Relaxed structures: Ge4SiC3

In Ge4SiC3, every Ge atom was replaced by Sn or Pb. Each began in the structure of Ge4SiC3, and the atoms and the lattice relaxed within its symmetry.

Ge4SiC3 (P-6m2), unstable to distortion according to a learned potential, relaxed in r2SCAN+rVV10 (VASP):
{"group": "P-6m2", "cell": {"a": 3.444, "c": 14.258}, "sites": [["C", "1d", "1/3", "2/3", 0.5], ["C", "2g", 0, 0, 0.2646], ["Ge", "1b", 0, 0, 0.5], ["Ge", "1c", "1/3", "2/3", 0], ["Ge", "2i", "2/3", "1/3", 0.2632], ["Si", "1a", 0, 0, 0]]}

Ge4SiC3 (P-6m2), unstable to distortion according to a learned potential, relaxed in rev-vdW-DF2 (VASP):
{"group": "P-6m2", "cell": {"a": 3.47, "c": 14.158}, "sites": [["C", "1d", "1/3", "2/3", 0.5], ["C", "2g", 0, 0, 0.2643], ["Ge", "1b", 0, 0, 0.5], ["Ge", "1c", "1/3", "2/3", 0], ["Ge", "2i", "2/3", "1/3", 0.2623], ["Si", "1a", 0, 0, 0]]}

Sn4SiC3 (P-6m2), unstable to distortion according to a learned potential, relaxed in r2SCAN+rVV10 (VASP):
{"group": "P-6m2", "cell": {"a": 3.892, "c": 12.441}, "sites": [["C", "1d", "1/3", "2/3", 0.5], ["C", "2g", 0, 0, 0.3065], ["Si", "1a", 0, 0, 0], ["Sn", "1b", 0, 0, 0.5], ["Sn", "1c", "1/3", "2/3", 0], ["Sn", "2i", "2/3", "1/3", 0.2693]]}

Sn4SiC3 (P-6m2), unstable to distortion according to a learned potential, relaxed in rev-vdW-DF2 (VASP):
{"group": "P-6m2", "cell": {"a": 3.936, "c": 12.17}, "sites": [["C", "1d", "1/3", "2/3", 0.5], ["C", "2g", 0, 0, 0.3047], ["Si", "1a", 0, 0, 0], ["Sn", "1b", 0, 0, 0.5], ["Sn", "1c", "1/3", "2/3", 0], ["Sn", "2i", "2/3", "1/3", 0.2624]]}

Pb4SiC3 (P-6m2), unstable to distortion according to a learned potential, relaxed in rev-vdW-DF2 (VASP):
{"group": "P-6m2", "cell": {"a": 4.154, "c": 12.182}, "sites": [["C", "1d", "1/3", "2/3", 0.5], ["C", "2g", 0, 0, 0.3021], ["Pb", "1b", 0, 0, 0.5], ["Pb", "1c", "1/3", "2/3", 0], ["Pb", "2i", "2/3", "1/3", 0.2543], ["Si", "1a", 0, 0, 0]]}
